Relaxed structures: Hf2SnS5Te

One point defect at a time was put into Hf2SnS5Te: S vacancy (site 3 of 5); Hf vacancy (3-fold site); Te interstitial. The perfect cell has 36 atoms. Its lattice was held, and the atoms relaxed.

Hf2SnS5Te (P3m1), relaxed in r2SCAN+D3(BJ):
{"group": "P3m1", "cell": {"a": 3.688, "c": 18.217}, "sites": [["Hf", "1a", 0, 0, 0.3157], ["Hf", "1a", 0, 0, 0.6759], ["S", "1b", "1/3", "2/3", 0.2424], ["S", "1b", "1/3", "2/3", 0.5981], ["S", "1b", "1/3", "2/3", 0.9181], ["S", "1c", "2/3", "1/3", 0.0777], ["S", "1c", "2/3", "1/3", 0.7531], ["Sn", "1a", 0, 0, 0.9978], ["Te", "1c", "2/3", "1/3", 0.4211]]}

Hf2SnS5Te (P3m1), relaxed in rVV10:
{"group": "P3m1", "cell": {"a": 3.737, "c": 18.125}, "sites": [["Hf", "1a", 0, 0, 0.3148], ["Hf", "1a", 0, 0, 0.6764], ["S", "1b", "1/3", "2/3", 0.2408], ["S", "1b", "1/3", "2/3", 0.5973], ["S", "1b", "1/3", "2/3", 0.9153], ["S", "1c", "2/3", "1/3", 0.0801], ["S", "1c", "2/3", "1/3", 0.7546], ["Sn", "1a", 0, 0, 0.9976], ["Te", "1c", "2/3", "1/3", 0.4232]]}

A neutral S vacancy (site 3 of 5) in Hf2SnS5Te (P3m1), 36-atom cell, relaxed in r2SCAN+D3(BJ):
{"group": "P3m1", "cell": {"a": 7.376, "c": 18.217}, "sites": [["Hf", "1b", "1/3", "2/3", 0.3173], ["Hf", "1b", "1/3", "2/3", 0.6736], ["Hf", "3d", 0.3334, 0.1667, 0.3162], ["Hf", "3d", 0.3345, 0.1672, 0.6777], ["S", "1a", 0, 0, 0.2429], ["S", "1a", 0, 0, 0.9176], ["S", "1c", "2/3", "1/3", 0.0773], ["S", "1c", "2/3", "1/3", 0.7529], ["S", "3d", 0.0009, 0.5005, 0.2433], ["S", "3d", 0.1668, 0.3335, 0.0773], ["S", "3d", 0.1672, 0.3344, 0.7516], ["S", "3d", 0.5001, 0.0001, 0.9175], ["S", "3d", 0.5014, 0.0028, 0.5975], ["Sn", "1b", "1/3", "2/3", 0.9973], ["Sn", "3d", 0.3333, 0.1667, 0.9975], ["Te", "1c", "2/3", "1/3", 0.4215], ["Te", "3d", 0.1659, 0.3318, 0.4222]]}

A neutral S vacancy (site 3 of 5) in Hf2SnS5Te (P3m1), 36-atom cell, relaxed in rVV10:
{"group": "P3m1", "cell": {"a": 7.474, "c": 18.125}, "sites": [["Hf", "1b", "1/3", "2/3", 0.3165], ["Hf", "1b", "1/3", "2/3", 0.673], ["Hf", "3d", 0.3334, 0.1667, 0.3153], ["Hf", "3d", 0.3417, 0.1709, 0.6792], ["S", "1a", 0, 0, 0.2412], ["S", "1a", 0, 0, 0.9146], ["S", "1c", "2/3", "1/3", 0.0795], ["S", "1c", "2/3", "1/3", 0.7563], ["S", "3d", 0.001, 0.5005, 0.2416], ["S", "3d", 0.1655, 0.331, 0.7522], ["S", "3d", 0.1667, 0.3335, 0.0796], ["S", "3d", 0.5001, 0.0001, 0.9144], ["S", "3d", 0.5015, 0.0031, 0.5967], ["Sn", "1b", "1/3", "2/3", 0.9971], ["Sn", "3d", 0.3332, 0.1666, 0.9971], ["Te", "1c", "2/3", "1/3", 0.4235], ["Te", "3d", 0.1658, 0.3316, 0.4242]]}

A neutral Hf vacancy (3-fold site) in Hf2SnS5Te (P3m1), 36-atom cell, relaxed in r2SCAN+D3(BJ):
{"group": "P3m1", "cell": {"a": 7.376, "c": 18.217}, "sites": [["Hf", "1a", 0, 0, 0.6791], ["Hf", "3d", 0.0003, 0.5001, 0.6804], ["Hf", "3d", 0.0107, 0.5053, 0.3014], ["S", "1b", "1/3", "2/3", 0.0779], ["S", "1b", "1/3", "2/3", 0.7573], ["S", "1c", "2/3", "1/3", 0.2349], ["S", "1c", "2/3", "1/3", 0.6039], ["S", "1c", "2/3", "1/3", 0.9187], ["S", "3d", 0.1615, 0.3231, 0.2421], ["S", "3d", 0.1667, 0.3333, 0.9185], ["S", "3d", 0.1671, 0.3342, 0.6018], ["S", "3d", 0.3321, 0.1661, 0.7568], ["S", "3d", 0.3329, 0.1664, 0.0776], ["Sn", "1a", 0, 0, 0.9982], ["Sn", "3d", 0.0003, 0.5001, 0.9984], ["Te", "1b", "1/3", "2/3", 0.4158], ["Te", "3d", 0.3932, 0.1966, 0.4227]]}

A neutral Hf vacancy (3-fold site) in Hf2SnS5Te (P3m1), 36-atom cell, relaxed in rVV10:
{"group": "P3m1", "cell": {"a": 7.474, "c": 18.125}, "sites": [["Hf", "1a", 0, 0, 0.679], ["Hf", "3d", 0.0001, 0.5001, 0.6808], ["Hf", "3d", 0.0103, 0.5051, 0.3009], ["S", "1b", "1/3", "2/3", 0.0801], ["S", "1b", "1/3", "2/3", 0.7588], ["S", "1c", "2/3", "1/3", 0.2336], ["S", "1c", "2/3", "1/3", 0.6034], ["S", "1c", "2/3", "1/3", 0.9159], ["S", "3d", 0.163, 0.3259, 0.2401], ["S", "3d", 0.1666, 0.3333, 0.9157], ["S", "3d", 0.1672, 0.3344, 0.6009], ["S", "3d", 0.3317, 0.1659, 0.7582], ["S", "3d", 0.3326, 0.1663, 0.0798], ["Sn", "1a", 0, 0, 0.9978], ["Sn", "3d", 0.0003, 0.5002, 0.9981], ["Te", "1b", "1/3", "2/3", 0.4191], ["Te", "3d", 0.3824, 0.1912, 0.4247]]}

A neutral Te interstitial in Hf2SnS5Te (P3m1), 36-atom cell, relaxed in r2SCAN+D3(BJ):
37
Lattice="3.688 -6.3878 0 -7.376 0 0 0 0 -18.2168" pbc="T T T"
S -3.71 -4.224 -16.784
S -0.027 -4.224 -16.796
S -5.55 -1.034 -16.791
S -1.868 -1.033 -16.791
S -1.998 -5.476 -13.982
S 1.378 -5.415 -13.987
S -0.155 -2.219 -14.042
S -3.999 -2.132 -13.938
Hf -0.402 -0.009 -12.908
Hf -2.064 -3.264 -12.739
Hf 1.57 -3.365 -12.592
Hf -4.089 -0.215 -12.233
S -3.858 -4.429 -11.364
S -1.988 -1.172 -11.263
S -0.284 -4.216 -11.156
S -4.903 -2.151 -10.567
Te -6.301 -0.249 -10.409
Te 2.072 -5.187 -7.518
Te -3.44 -1.988 -7.461
Te 0.194 -2.021 -7.46
Te -1.6 -5.142 -7.441
Hf 0.222 -6.251 -5.562
Hf -3.469 -6.249 -5.59
Hf -5.307 -3.053 -5.584
Hf -1.627 -3.051 -5.502
S -5.319 -0.93 -4.255
S -3.492 -4.135 -4.234
S 0.236 -4.125 -4.231
S -1.62 -0.903 -4.225
S -1.845 -5.283 -1.46
S 1.846 -5.28 -1.453
S -3.688 -2.088 -1.459
S 0.002 -2.086 -1.459
Sn -3.697 -6.351 -0.011
Sn -0.012 -6.351 -0.015
Sn -5.542 -3.156 -0.011
Sn -1.856 -3.156 -0.02

A neutral Te interstitial in Hf2SnS5Te (P3m1), 36-atom cell, relaxed in rVV10:
37
Lattice="3.7369 -6.4725 0 -7.4737 0 0 0 0 -18.1246" pbc="T T T"
S -3.764 -4.282 -16.651
S -0.036 -4.283 -16.666
S -5.627 -1.05 -16.659
S -1.9 -1.051 -16.661
S -0.159 -2.244 -13.993
S -2.023 -5.539 -13.936
S 1.397 -5.479 -13.949
S -4.05 -2.158 -13.893
Hf -0.407 -0.001 -12.87
Hf -2.092 -3.301 -12.678
Hf 1.585 -3.409 -12.535
Hf -4.141 -0.219 -12.174
S -3.913 -4.484 -11.296
S -2.012 -1.177 -11.188
S -0.287 -4.27 -11.078
S -4.966 -2.176 -10.492
Te -6.392 -0.25 -10.336
Te 2.104 -5.26 -7.525
Te 0.188 -2.063 -7.452
Te -3.474 -2.019 -7.456
Te -1.612 -5.199 -7.432
Hf -3.514 -6.335 -5.555
Hf 0.225 -6.339 -5.522
Hf -5.373 -3.094 -5.549
Hf -1.647 -3.094 -5.439
S -3.543 -4.197 -4.186
S 0.247 -4.186 -4.182
S -5.389 -0.946 -4.212
S -1.638 -0.912 -4.176
S -1.868 -5.355 -1.495
S 1.874 -5.35 -1.486
S -3.737 -2.115 -1.494
S 0.006 -2.113 -1.492
Sn -3.748 -6.436 -0.005
Sn -0.014 -6.436 -0.014
Sn -5.617 -3.199 -0.006
Sn -1.883 -3.2 -0.021
